Computed properties of Al3GaGe2O10 (Cm)

Al3GaGe2O10 was modelled from Ga2GeO5 (Cmcm) by replacing 75% of the Ga by Al in an ordered pattern.

Method
We optimised the atoms and lattice with plane-wave r2SCAN in VASP, keeping the symmetry. We then ran the hybrid HSE06 (VASP) on the result. For comparison we relaxed it with PBEsol (VASP).

Computing times, on virtual CPUs of a shared Intel Xeon server
Method | k-points | One run
r2SCAN (VASP) | 7×7×3 | 3.6 min on 4 CPUs
PBEsol (VASP) | 7×7×3 | 2.8 min on 2 CPUs
TM (VASP) | 7×7×3 | 4.6 min on 4 CPUs
HSE06 (VASP) | 4×4×2 | 11 min on 16 CPUs
HSE06+BSE (VASP) | 7×7×3 | 39 min on 16 CPUs
One run is the wall time to compute the 16-atom cell from scratch, at fixed geometry with those k-points, plus any analysis of its bands, orbitals and charges, which differs between methods. The time of a method with +BSE in its name includes its semilocal bands and screening, but not the run whose gap it borrows.

Properties
Method | Band gap (eV) | Formation energy (eV/atom) | Volume per atom (Å³) | Harmonic-mean electron mass (m_e)
r2SCAN | 4.51 | −2.556 | 10.09 | 0.389
HSE06 | 5.67 | n/a | n/a | n/a
PBEsol | 3.70 | −2.408 | 10.18 | 0.366

In r2SCAN the gap is direct; the valence edge is mainly O p; the conduction edge is mainly O s and Ge s. Excitons were added by the Bethe-Salpeter equation (HSE06+BSE, in VASP), on PBEsol bands moved rigidly to the gap of HSE06. The equation's k-mesh and limited bands can put its refractive index 5% off, or 10% near the absorption edge. HSE06's gap is often 1 to 3 eV too narrow in a wide-gap crystal, and about 1 eV in a thin film, which puts the excitons too low by as much, and an index up to 15% too high. In HSE06+BSE, the mean refractive index at 589 nm is 1.87.

Stability
At 0 K, the machine-learned potential MACE-MPA-0+D3(BJ) finds no imaginary vibration in a supercell of 64 atoms. Its r2SCAN energy of mixing from Ga2GeO5 and Al2GeO5 in the Cmcm structure is +6 meV/atom.

Structure
The crystal is monoclinic (Cm). Its primitive cell in POSCAR format:
Al3GaGe2O10
1.0
1.8011 -4.728 -0.0234
1.8011 4.728 0.0234
0 0.0458 9.4792
O Al Ga Ge
10 3 1 2
Direct
0.7525 0.2475 0.2518
0.2499 0.7501 0.7404
0.9531 0.0469 0.6145
0.0508 0.9492 0.3868
0.0467 0.9533 0.1197
0.9416 0.0584 0.888
0.6903 0.3097 0.5751
0.3133 0.6867 0.4216
0.3129 0.6871 0.0859
0.6905 0.3095 0.9171
0.8614 0.1386 0.0661
0.1387 0.8613 0.5611
0.8651 0.1349 0.4378
0.1326 0.8674 0.9366
0.1841 0.8159 0.2524
0.8166 0.1834 0.7451